Relaxed structures: Ba2Cu3O4Cl2

Shear strain was applied to Ba2Cu3O4Cl2 between [001] and [100]. The strain is the decrease of the right angle between them, in hundredths of a radian. Only the atoms relaxed in the strained cells.

Ba2Cu3O4Cl2 (I4/mmm), +0.75% shear strain between [001] and [100], relaxed in LDA:
{"group": "C2/m", "cell": {"a": 14.606, "b": 5.41, "c": 5.41, "beta": 111.31}, "sites": [["Ba", "4i", 0.1405, 0.5, 0.6397], ["Cl", "4i", 0.25, 0, 0.7519], ["Cu", "2a", 0, 0, 0], ["Cu", "2b", 0, 0.5, 0], ["Cu", "2c", 0, 0, 0.5], ["O", "8j", 0.0002, 0.2442, 0.2444]]}

Ba2Cu3O4Cl2 (I4/mmm), +1.5% shear strain between [001] and [100], relaxed in LDA:
{"group": "C2/m", "cell": {"a": 14.568, "b": 5.41, "c": 5.41, "beta": 110.94}, "sites": [["Ba", "4i", 0.1405, 0.5, 0.639], ["Cl", "4i", 0.25, 0, 0.7538], ["Cu", "2a", 0, 0, 0], ["Cu", "2b", 0, 0.5, 0], ["Cu", "2c", 0, 0, 0.5], ["O", "8j", 0.0005, 0.2442, 0.2447]]}

Ba2Cu3O4Cl2 (I4/mmm), +2.25% shear strain between [001] and [100], relaxed in LDA (doubtful):
{"group": "C2/m", "cell": {"a": 14.531, "b": 5.41, "c": 5.41, "beta": 110.56}, "sites": [["Ba", "4i", 0.1405, 0.5, 0.6383], ["Cl", "4i", 0.2499, 0, 0.7556], ["Cu", "2a", 0, 0, 0], ["Cu", "2b", 0, 0.5, 0], ["Cu", "2c", 0, 0, 0.5], ["O", "8j", 0.0008, 0.2442, 0.2449]]}
